Relaxed structures: Na2ScTlCl6

One point defect at a time was put into Na2ScTlCl6: Sc-on-Tl antisite; Cl interstitial. The perfect cell has 40 atoms. Its lattice was held, and the atoms relaxed.

Na2ScTlCl6 (R3), relaxed in r2SCAN (our DFT code):
{"group": "R3", "cell": {"a": 7.004, "c": 19.207}, "sites": [["Cl", "9b", 0.0318, 0.6161, 0.2607], ["Cl", "9b", 0.0321, 0.3651, 0.4127], ["Na", "3a", 0, 0, 0.0024], ["Na", "3a", 0, 0, 0.4829], ["Sc", "3a", 0, 0, 0.6764], ["Tl", "3a", 0, 0, 0.1987]]}

Na2ScTlCl6 (R3), relaxed in PBEsol (our DFT code):
{"group": "R3", "cell": {"a": 6.979, "c": 19.052}, "sites": [["Cl", "9b", 0.0054, 0.3024, 0.7468], ["Cl", "9b", 0.0369, 0.6275, 0.2615], ["Na", "3a", 0, 0, 0.0003], ["Na", "3a", 0, 0, 0.4823], ["Sc", "3a", 0, 0, 0.6772], ["Tl", "3a", 0, 0, 0.1958]]}

Na2ScTlCl6 (R3), relaxed in r2SCAN+rVV10 (our DFT code):
{"group": "R3", "cell": {"a": 6.934, "c": 18.961}, "sites": [["Cl", "9b", 0.027, 0.6084, 0.2592], ["Cl", "9b", 0.0308, 0.3627, 0.4131], ["Na", "3a", 0, 0, 0.0044], ["Na", "3a", 0, 0, 0.4829], ["Sc", "3a", 0, 0, 0.6758], ["Tl", "3a", 0, 0, 0.2006]]}

Na2ScTlCl6 (R3), relaxed in LDA (SIESTA):
{"group": "R3", "cell": {"a": 6.802, "c": 18.117}, "sites": [["Cl", "9b", 0.014, 0.3072, 0.7504], ["Cl", "9b", 0.0246, 0.5966, 0.2553], ["Na", "3a", 0, 0, 0.0046], ["Na", "3a", 0, 0, 0.4769], ["Sc", "3a", 0, 0, 0.6753], ["Tl", "3a", 0, 0, 0.2066]]}

A neutral Sc-on-Tl antisite in Na2ScTlCl6 (R3), 40-atom cell, spin-polarized, relaxed in r2SCAN (our DFT code):
{"group": "R3", "cell": {"a": 14.008, "c": 19.207}, "sites": [["Cl", "9b", 0.0016, 0.8497, 0.7459], ["Cl", "9b", 0.0108, 0.3359, 0.0719], ["Cl", "9b", 0.0254, 0.6827, 0.9345], ["Cl", "9b", 0.0281, 0.8617, 0.0964], ["Cl", "9b", 0.0423, 0.1905, 0.9274], ["Cl", "9b", 0.1514, 0.0262, 0.594], ["Cl", "9b", 0.1621, 0.6801, 0.0838], ["Cl", "9b", 0.1735, 0.025, 0.2557], ["Na", "3a", 0, 0, 0.4835], ["Na", "3a", 0, 0, 0.9947], ["Na", "9b", 0.0073, 0.5027, 0.9961], ["Na", "9b", 0.1652, 0.8287, 0.8164], ["Sc", "3a", 0, 0, 0.1832], ["Sc", "3a", 0, 0, 0.6771], ["Sc", "9b", 0.1659, 0.8306, 0.0123], ["Tl", "9b", 0.002, 0.4965, 0.1936]]}

A neutral Sc-on-Tl antisite in Na2ScTlCl6 (R3), 40-atom cell, spin-polarized, relaxed in PBEsol (our DFT code):
{"group": "R3", "cell": {"a": 13.958, "c": 19.052}, "sites": [["Cl", "9b", 0.0126, 0.3386, 0.0719], ["Cl", "9b", 0.022, 0.6857, 0.9362], ["Cl", "9b", 0.0346, 0.8685, 0.0967], ["Cl", "9b", 0.0409, 0.1936, 0.9266], ["Cl", "9b", 0.1494, 0.0219, 0.5949], ["Cl", "9b", 0.151, 0.1502, 0.7467], ["Cl", "9b", 0.1597, 0.6812, 0.0852], ["Cl", "9b", 0.1712, 0.0306, 0.2579], ["Na", "3a", 0, 0, 0.483], ["Na", "3a", 0, 0, 0.9904], ["Na", "9b", 0.0084, 0.504, 0.994], ["Na", "9b", 0.1652, 0.8265, 0.8153], ["Sc", "3a", 0, 0, 0.1823], ["Sc", "3a", 0, 0, 0.6781], ["Sc", "9b", 0.1658, 0.8314, 0.0127], ["Tl", "9b", 0.0022, 0.4962, 0.1913]]}

A neutral Sc-on-Tl antisite in Na2ScTlCl6 (R3), 40-atom cell, spin-polarized, relaxed in r2SCAN+rVV10 (our DFT code):
{"group": "R3", "cell": {"a": 13.867, "c": 18.961}, "sites": [["Cl", "9b", 0.0009, 0.3421, 0.739], ["Cl", "9b", 0.0014, 0.8484, 0.7458], ["Cl", "9b", 0.0265, 0.6803, 0.9324], ["Cl", "9b", 0.0273, 0.8605, 0.0966], ["Cl", "9b", 0.044, 0.1881, 0.926], ["Cl", "9b", 0.1533, 0.0288, 0.5923], ["Cl", "9b", 0.1619, 0.6793, 0.0845], ["Cl", "9b", 0.1739, 0.0226, 0.2566], ["Na", "3a", 0, 0, 0.4828], ["Na", "3a", 0, 0, 0.9962], ["Na", "9b", 0.0068, 0.5018, 0.9979], ["Na", "9b", 0.1643, 0.8274, 0.8165], ["Sc", "3a", 0, 0, 0.1842], ["Sc", "3a", 0, 0, 0.6763], ["Sc", "9b", 0.1656, 0.8304, 0.012], ["Tl", "9b", 0.0011, 0.4954, 0.1947]]}

A neutral Sc-on-Tl antisite in Na2ScTlCl6 (R3), 40-atom cell, spin-polarized, relaxed in LDA (SIESTA):
{"group": "R3", "cell": {"a": 13.605, "c": 18.117}, "sites": [["Cl", "9b", 0.004, 0.3423, 0.7375], ["Cl", "9b", 0.0265, 0.6787, 0.9291], ["Cl", "9b", 0.0349, 0.8684, 0.1002], ["Cl", "9b", 0.0512, 0.1866, 0.9215], ["Cl", "9b", 0.1522, 0.6773, 0.0893], ["Cl", "9b", 0.1537, 0.0343, 0.5879], ["Cl", "9b", 0.1552, 0.1499, 0.7478], ["Cl", "9b", 0.1722, 0.0263, 0.2617], ["Na", "3a", 0, 0, 0.4738], ["Na", "3a", 0, 0, 0.9955], ["Na", "9b", 0.0073, 0.5015, 0.997], ["Na", "9b", 0.1621, 0.8217, 0.8127], ["Sc", "3a", 0, 0, 0.1878], ["Sc", "3a", 0, 0, 0.6759], ["Sc", "9b", 0.0014, 0.5048, 0.6797], ["Tl", "9b", 0.1565, 0.3334, 0.5319]]}

A neutral Cl interstitial in Na2ScTlCl6 (R3), 40-atom cell, spin-polarized, relaxed in r2SCAN (our DFT code):
41
Lattice="0 -8.0878 -6.4023 -7.0042 -4.0439 6.4023 -7.0042 4.0439 -6.4023" pbc="T T T"
Na -10.643 -6.141 -9.384
Na -3.472 -5.996 -9.209
Na -6.882 -0.361 -9.199
Cl -7.865 -2.574 -7.766
Cl -8.763 -6.002 -7.365
Cl -5.365 -5.704 -7.174
Na -10.438 -2.14 -6.489
Sc -7.212 -4.403 -6.258
Cl -2.343 -8.628 -5.097
Cl -13.012 -6.061 -5.081
Cl -9.209 -8.716 -5.013
Cl -5.56 -3.03 -4.968
Cl -9.743 0.09 -4.962
Cl -5.43 2.294 -4.954
Cl -1.777 -4.012 -4.874
Cl -9.005 -3.55 -4.661
Tl -10.216 -6.158 -4.506
Cl -7.054 -6.143 -4.377
Tl -3.938 -6.105 -4.221
Tl -6.808 -0.302 -4.146
Na -6.939 -4.013 -2.555
Cl -10.99 -7.294 -2.303
Cl -4.446 -0.645 -1.824
Cl -4.864 -8.087 -1.586
Cl -4.366 -4.118 -1.571
Cl -7.963 -9.907 -1.494
Cl -1.221 -2.272 -1.452
Cl -8.413 -1.962 -1.537
Cl -11.611 -0.275 -1.522
Cl -11.56 -3.92 -1.412
Cl -7.76 -6.038 -0.959
Sc -3.41 -2.213 -0.257
Sc -10.537 -2.09 -0.191
Sc -6.865 -8.148 -0.104
Na -0.02 -0.104 -0.078
Na -6.897 -0.017 -0.123
Na -10.323 -6.125 0.037
Cl -5.451 -1.907 1.231
Cl -9.802 -3.87 1.454
Cl -5.536 -6.843 1.592
Tl -6.966 -4.33 2.487

A neutral Cl interstitial in Na2ScTlCl6 (R3), 40-atom cell, spin-polarized, relaxed in PBEsol (our DFT code):
41
Lattice="0 -8.0585 -6.3506 -6.9789 -4.0293 6.3506 -6.9789 4.0293 -6.3506" pbc="T T T"
Na -10.628 -6.104 -9.315
Na -3.449 -6 -9.124
Na -6.827 -0.353 -9.134
Cl -7.814 -2.546 -7.659
Cl -8.79 -5.94 -7.236
Cl -5.38 -5.693 -7.091
Na -10.393 -2.114 -6.42
Na -6.994 3.927 -6.356
Sc -7.206 -4.375 -6.18
Cl -2.437 -8.522 -5.104
Cl -12.856 -5.999 -5.081
Cl -9.198 -8.699 -4.966
Cl -9.649 0.153 -4.952
Cl -1.74 -4.088 -4.862
Cl -5.532 -3.059 -4.886
Cl -5.411 2.186 -4.93
Cl -8.956 -3.506 -4.583
Tl -10.098 -6.131 -4.397
Cl -7.058 -6.119 -4.319
Tl -3.984 -6.018 -4.2
Tl -6.79 -0.378 -4.115
Na -6.913 -3.981 -2.46
Cl -11.018 -7.317 -2.268
Cl -4.496 -0.643 -1.84
Cl -4.845 -7.993 -1.624
Cl -4.305 -4.097 -1.593
Cl -8.394 -1.897 -1.552
Cl -7.865 -9.898 -1.508
Cl -1.242 -2.202 -1.475
Cl -11.576 -0.297 -1.503
Cl -11.451 -3.922 -1.445
Cl -7.774 -6.081 -1.003
Sc -3.413 -2.182 -0.288
Sc -10.491 -2.096 -0.202
Sc -6.812 -8.126 -0.133
Na -6.879 -0.025 -0.102
Na -10.287 -6.138 0.046
Cl -5.453 -1.988 1.178
Cl -9.697 -3.858 1.409
Cl -5.558 -6.766 1.554
Tl -6.943 -4.3 2.562

A neutral Cl interstitial in Na2ScTlCl6 (R3), 40-atom cell, spin-polarized, relaxed in r2SCAN+rVV10 (our DFT code):
41
Lattice="0 -8.0062 -6.3202 -6.9336 -4.0031 6.3202 -6.9336 4.0031 -6.3202" pbc="T T T"
Na -10.534 -6.085 -9.271
Na -3.432 -5.935 -9.087
Na -6.821 -0.381 -9.076
Cl -7.809 -2.561 -7.706
Cl -8.655 -5.968 -7.303
Cl -5.267 -5.66 -7.071
Na -10.325 -2.14 -6.425
Sc -7.124 -4.363 -6.18
Cl -2.285 -8.565 -5.002
Cl -12.939 -6.033 -4.991
Cl -9.085 -8.622 -4.93
Cl -5.489 -2.981 -4.899
Cl -9.678 0.047 -4.876
Cl -5.384 2.346 -4.856
Cl -1.784 -3.938 -4.79
Cl -8.909 -3.509 -4.587
Tl -10.145 -6.085 -4.485
Cl -6.977 -6.095 -4.3
Tl -3.884 -6.071 -4.151
Tl -6.733 -0.26 -4.124
Na -6.863 -3.944 -2.546
Cl -10.867 -7.207 -2.266
Cl -4.414 -0.654 -1.822
Cl -4.808 -8.023 -1.575
Cl -4.324 -4.1 -1.569
Cl -7.895 -9.8 -1.505
Cl -8.329 -1.922 -1.538
Cl -11.509 -0.25 -1.523
Cl -11.471 -3.886 -1.37
Cl -1.192 -2.275 -1.439
Cl -7.647 -5.907 -0.892
Sc -3.378 -2.206 -0.249
Sc -10.437 -2.049 -0.177
Sc -6.804 -8.061 -0.092
Na -0.039 -0.1 -0.127
Na -6.811 -0.01 -0.145
Na -10.217 -6.046 0.045
Cl -5.411 -1.868 1.234
Cl -9.738 -3.828 1.477
Cl -5.432 -6.816 1.608
Tl -6.897 -4.318 2.402
